Relaxed structures: CdHg3ZnTe5

In CdHg3ZnTe5, one Te atom in 20 (site 4 of 5) was replaced by Se, Sb or Bi. All runs used one cell of 40 atoms, in which the atoms and the lattice relaxed.

CdHg3ZnTe5 (R3m), relaxed in HSE06:
{"group": "R3m", "cell": {"a": 4.583, "c": 56.131}, "sites": [["Cd", "3a", 0, 0, 0.2022], ["Hg", "3a", 0, 0, 0.3994], ["Hg", "3a", 0, 0, 0.8007], ["Hg", "3a", 0, 0, 0.9981], ["Te", "3a", 0, 0, 0.0485], ["Te", "3a", 0, 0, 0.2528], ["Te", "3a", 0, 0, 0.4498], ["Te", "3a", 0, 0, 0.6473], ["Te", "3a", 0, 0, 0.8512], ["Zn", "3a", 0, 0, 0.5999]]}

CdHg3ZnTe5 (R3m), relaxed in CAM-B3LYP:
{"group": "R3m", "cell": {"a": 4.586, "c": 56.252}, "sites": [["Cd", "3a", 0, 0, 0.2021], ["Hg", "3a", 0, 0, 0.3994], ["Hg", "3a", 0, 0, 0.8008], ["Hg", "3a", 0, 0, 0.9982], ["Te", "3a", 0, 0, 0.0485], ["Te", "3a", 0, 0, 0.2527], ["Te", "3a", 0, 0, 0.4499], ["Te", "3a", 0, 0, 0.6473], ["Te", "3a", 0, 0, 0.8513], ["Zn", "3a", 0, 0, 0.5999]]}

Se substituting for Te (site 4 of 5) in CdHg3ZnTe5 (R3m), 1 in 20, relaxed in r2SCAN:
{"group": "R3m", "cell": {"a": 9.132, "c": 56.046}, "sites": [["Cd", "3a", 0, 0, 0.7947], ["Cd", "9b", 0.0002, 0.5001, 0.7975], ["Hg", "3a", 0, 0, 0.0051], ["Hg", "3a", 0, 0, 0.1994], ["Hg", "3a", 0, 0, 0.5996], ["Hg", "9b", 0.002, 0.501, 0.0016], ["Hg", "9b", 0.005, 0.5025, 0.6008], ["Hg", "9b", 0.1678, 0.3357, 0.5316], ["Se", "3a", 0, 0, 0.7468], ["Te", "3a", 0, 0, 0.1488], ["Te", "3a", 0, 0, 0.3534], ["Te", "3a", 0, 0, 0.5491], ["Te", "3a", 0, 0, 0.9538], ["Te", "9b", 0.0002, 0.5001, 0.747], ["Te", "9b", 0.0014, 0.5007, 0.5503], ["Te", "9b", 0.0056, 0.5028, 0.3539], ["Te", "9b", 0.167, 0.3339, 0.2848], ["Te", "9b", 0.1685, 0.3371, 0.481], ["Zn", "3a", 0, 0, 0.4009], ["Zn", "9b", 0.0148, 0.5074, 0.401]]}

Se substituting for Te (site 4 of 5) in CdHg3ZnTe5 (R3m), 1 in 20, relaxed in PBEsol:
{"group": "R3m", "cell": {"a": 9.053, "c": 55.457}, "sites": [["Cd", "3a", 0, 0, 0.7948], ["Cd", "9b", 0.1668, 0.3335, 0.1308], ["Hg", "3a", 0, 0, 0.0045], ["Hg", "3a", 0, 0, 0.1993], ["Hg", "3a", 0, 0, 0.5996], ["Hg", "9b", 0.0013, 0.5007, 0.0018], ["Hg", "9b", 0.0036, 0.5018, 0.6008], ["Hg", "9b", 0.1678, 0.3356, 0.5316], ["Se", "3a", 0, 0, 0.7468], ["Te", "3a", 0, 0, 0.1487], ["Te", "3a", 0, 0, 0.3534], ["Te", "3a", 0, 0, 0.5491], ["Te", "3a", 0, 0, 0.9535], ["Te", "9b", 0.0003, 0.5002, 0.7469], ["Te", "9b", 0.0011, 0.5005, 0.5503], ["Te", "9b", 0.0047, 0.5024, 0.3538], ["Te", "9b", 0.1671, 0.3342, 0.2848], ["Te", "9b", 0.1685, 0.3371, 0.481], ["Zn", "3a", 0, 0, 0.401], ["Zn", "9b", 0.0145, 0.5072, 0.4012]]}

Se substituting for Te (site 4 of 5) in CdHg3ZnTe5 (R3m), 1 in 20, relaxed in HSE06:
{"group": "R3m", "cell": {"a": 9.137, "c": 55.927}, "sites": [["Cd", "3a", 0, 0, 0.7951], ["Cd", "9b", 0.1668, 0.3336, 0.1312], ["Hg", "3a", 0, 0, 0.0041], ["Hg", "3a", 0, 0, 0.1995], ["Hg", "3a", 0, 0, 0.5998], ["Hg", "9b", 0.0015, 0.5008, 0.0015], ["Hg", "9b", 0.0033, 0.5017, 0.6008], ["Hg", "9b", 0.1677, 0.3354, 0.532], ["Se", "3a", 0, 0, 0.7469], ["Te", "3a", 0, 0, 0.1489], ["Te", "3a", 0, 0, 0.3529], ["Te", "3a", 0, 0, 0.5493], ["Te", "3a", 0, 0, 0.9531], ["Te", "9b", 0.0002, 0.5001, 0.7471], ["Te", "9b", 0.0009, 0.5004, 0.5503], ["Te", "9b", 0.0044, 0.5022, 0.3534], ["Te", "9b", 0.167, 0.334, 0.2846], ["Te", "9b", 0.1684, 0.3369, 0.4814], ["Zn", "3a", 0, 0, 0.4007], ["Zn", "9b", 0.014, 0.507, 0.4008]]}

Se substituting for Te (site 4 of 5) in CdHg3ZnTe5 (R3m), 1 in 20, relaxed in CAM-B3LYP:
{"group": "R3m", "cell": {"a": 9.145, "c": 56.063}, "sites": [["Cd", "3a", 0, 0, 0.7953], ["Cd", "9b", 0.1668, 0.3337, 0.1312], ["Hg", "3a", 0, 0, 0.0038], ["Hg", "3a", 0, 0, 0.1994], ["Hg", "3a", 0, 0, 0.5998], ["Hg", "9b", 0.0013, 0.5006, 0.0016], ["Hg", "9b", 0.0027, 0.5013, 0.6008], ["Hg", "9b", 0.1677, 0.3354, 0.532], ["Se", "3a", 0, 0, 0.7471], ["Te", "3a", 0, 0, 0.1489], ["Te", "3a", 0, 0, 0.3529], ["Te", "3a", 0, 0, 0.5493], ["Te", "3a", 0, 0, 0.9528], ["Te", "9b", 0.0007, 0.5004, 0.5502], ["Te", "9b", 0.0039, 0.502, 0.3534], ["Te", "9b", 0.1668, 0.3336, 0.0807], ["Te", "9b", 0.167, 0.334, 0.2846], ["Te", "9b", 0.1684, 0.3367, 0.4814], ["Zn", "3a", 0, 0, 0.4006], ["Zn", "9b", 0.0128, 0.5064, 0.4007]]}

Sb substituting for Te (site 4 of 5) in CdHg3ZnTe5 (R3m), 1 in 20, relaxed in r2SCAN:
{"group": "R3m", "cell": {"a": 9.13, "c": 56.343}, "sites": [["Cd", "3a", 0, 0, 0.7956], ["Cd", "9b", 0.1683, 0.3365, 0.1304], ["Hg", "3a", 0, 0, 0.0006], ["Hg", "3a", 0, 0, 0.1976], ["Hg", "3a", 0, 0, 0.601], ["Hg", "9b", 0.0015, 0.5008, 0.1986], ["Hg", "9b", 0.1681, 0.3361, 0.3364], ["Hg", "9b", 0.1685, 0.337, 0.9335], ["Sb", "3a", 0, 0, 0.7468], ["Te", "3a", 0, 0, 0.1478], ["Te", "3a", 0, 0, 0.3535], ["Te", "3a", 0, 0, 0.5508], ["Te", "3a", 0, 0, 0.9507], ["Te", "9b", 0.0003, 0.5002, 0.9523], ["Te", "9b", 0.0009, 0.5004, 0.7468], ["Te", "9b", 0.1672, 0.3345, 0.8834], ["Te", "9b", 0.1674, 0.3349, 0.4821], ["Te", "9b", 0.1688, 0.3376, 0.6868], ["Zn", "3a", 0, 0, 0.401], ["Zn", "9b", 0.0114, 0.5057, 0.4013]]}

Sb substituting for Te (site 4 of 5) in CdHg3ZnTe5 (R3m), 1 in 20, relaxed in PBEsol:
{"group": "R3m", "cell": {"a": 9.053, "c": 55.74}, "sites": [["Cd", "3a", 0, 0, 0.2042], ["Cd", "9b", 0.0028, 0.5014, 0.203], ["Hg", "3a", 0, 0, 0.399], ["Hg", "3a", 0, 0, 0.8022], ["Hg", "3a", 0, 0, 0.999], ["Hg", "9b", 0.0023, 0.5012, 0.9972], ["Hg", "9b", 0.0026, 0.5013, 0.3997], ["Hg", "9b", 0.1674, 0.3348, 0.1347], ["Sb", "3a", 0, 0, 0.2532], ["Te", "3a", 0, 0, 0.0491], ["Te", "3a", 0, 0, 0.4492], ["Te", "3a", 0, 0, 0.6466], ["Te", "3a", 0, 0, 0.8522], ["Te", "9b", 0.0009, 0.5005, 0.45], ["Te", "9b", 0.0015, 0.5008, 0.8514], ["Te", "9b", 0.0035, 0.5017, 0.6465], ["Te", "9b", 0.1669, 0.3338, 0.3811], ["Te", "9b", 0.1673, 0.3346, 0.5867], ["Zn", "3a", 0, 0, 0.599], ["Zn", "9b", 0.1718, 0.3437, 0.9319]]}

Sb substituting for Te (site 4 of 5) in CdHg3ZnTe5 (R3m), 1 in 20, relaxed in HSE06:
{"group": "R3m", "cell": {"a": 9.145, "c": 56.235}, "sites": [["Cd", "3a", 0, 0, 0.7961], ["Cd", "9b", 0.1679, 0.3358, 0.1307], ["Hg", "3a", 0, 0, 0.0011], ["Hg", "3a", 0, 0, 0.1982], ["Hg", "3a", 0, 0, 0.6008], ["Hg", "9b", 0.0012, 0.5006, 0.1988], ["Hg", "9b", 0.1676, 0.3352, 0.3358], ["Hg", "9b", 0.1677, 0.3354, 0.9336], ["Sb", "3a", 0, 0, 0.747], ["Te", "3a", 0, 0, 0.1483], ["Te", "3a", 0, 0, 0.353], ["Te", "3a", 0, 0, 0.5506], ["Te", "3a", 0, 0, 0.9509], ["Te", "9b", 0.0003, 0.5002, 0.9519], ["Te", "9b", 0.0009, 0.5005, 0.7469], ["Te", "9b", 0.167, 0.334, 0.8834], ["Te", "9b", 0.1673, 0.3345, 0.4823], ["Te", "9b", 0.1681, 0.3361, 0.6863], ["Zn", "3a", 0, 0, 0.4009], ["Zn", "9b", 0.0109, 0.5055, 0.4012]]}

Bi substituting for Te (site 4 of 5) in CdHg3ZnTe5 (R3m), 1 in 20, relaxed in r2SCAN:
{"group": "R3m", "cell": {"a": 9.161, "c": 56.245}, "sites": [["Bi", "3a", 0, 0, 0.7464], ["Cd", "3a", 0, 0, 0.7969], ["Cd", "9b", 0.1679, 0.3358, 0.1306], ["Hg", "3a", 0, 0, 0.0003], ["Hg", "3a", 0, 0, 0.1979], ["Hg", "3a", 0, 0, 0.6012], ["Hg", "9b", 0.0019, 0.5009, 0.199], ["Hg", "9b", 0.168, 0.336, 0.3362], ["Hg", "9b", 0.1686, 0.3371, 0.9335], ["Te", "3a", 0, 0, 0.1478], ["Te", "3a", 0, 0, 0.3532], ["Te", "3a", 0, 0, 0.5509], ["Te", "3a", 0, 0, 0.9504], ["Te", "9b", 0.0002, 0.5001, 0.7468], ["Te", "9b", 0.0005, 0.5003, 0.9522], ["Te", "9b", 0.1668, 0.3337, 0.4822], ["Te", "9b", 0.1672, 0.3345, 0.8833], ["Te", "9b", 0.1689, 0.3377, 0.6865], ["Zn", "3a", 0, 0, 0.4006], ["Zn", "9b", 0.0022, 0.5011, 0.401]]}

Bi substituting for Te (site 4 of 5) in CdHg3ZnTe5 (R3m), 1 in 20, relaxed in PBEsol:
{"group": "R3m", "cell": {"a": 9.079, "c": 55.705}, "sites": [["Bi", "3a", 0, 0, 0.7464], ["Cd", "3a", 0, 0, 0.7969], ["Cd", "9b", 0.1679, 0.3358, 0.1306], ["Hg", "3a", 0, 0, 0.0005], ["Hg", "3a", 0, 0, 0.198], ["Hg", "3a", 0, 0, 0.6013], ["Hg", "9b", 0.002, 0.501, 0.199], ["Hg", "9b", 0.1678, 0.3356, 0.3361], ["Hg", "9b", 0.1683, 0.3365, 0.9336], ["Te", "3a", 0, 0, 0.1478], ["Te", "3a", 0, 0, 0.3532], ["Te", "3a", 0, 0, 0.5509], ["Te", "3a", 0, 0, 0.9504], ["Te", "9b", 0.0004, 0.5002, 0.7468], ["Te", "9b", 0.0007, 0.5003, 0.9522], ["Te", "9b", 0.1669, 0.3338, 0.4821], ["Te", "9b", 0.1672, 0.3344, 0.8833], ["Te", "9b", 0.1688, 0.3375, 0.6865], ["Zn", "3a", 0, 0, 0.4007], ["Zn", "9b", 0.0012, 0.5006, 0.401]]}

Bi substituting for Te (site 4 of 5) in CdHg3ZnTe5 (R3m), 1 in 20, relaxed in HSE06:
{"group": "R3m", "cell": {"a": 9.161, "c": 56.312}, "sites": [["Bi", "3a", 0, 0, 0.7468], ["Cd", "3a", 0, 0, 0.7971], ["Cd", "9b", 0.1677, 0.3354, 0.1311], ["Hg", "3a", 0, 0, 0.0001], ["Hg", "3a", 0, 0, 0.1985], ["Hg", "3a", 0, 0, 0.601], ["Hg", "9b", 0.0016, 0.5008, 0.1992], ["Hg", "9b", 0.1675, 0.335, 0.3357], ["Hg", "9b", 0.1682, 0.3364, 0.9335], ["Te", "3a", 0, 0, 0.1484], ["Te", "3a", 0, 0, 0.3529], ["Te", "3a", 0, 0, 0.5508], ["Te", "3a", 0, 0, 0.9504], ["Te", "9b", 0.0005, 0.5002, 0.9519], ["Te", "9b", 0.1667, 0.3334, 0.0805], ["Te", "9b", 0.1668, 0.3335, 0.4826], ["Te", "9b", 0.1671, 0.3341, 0.8834], ["Te", "9b", 0.1686, 0.3373, 0.686], ["Zn", "3a", 0, 0, 0.4005], ["Zn", "9b", 0.0006, 0.5003, 0.4005]]}
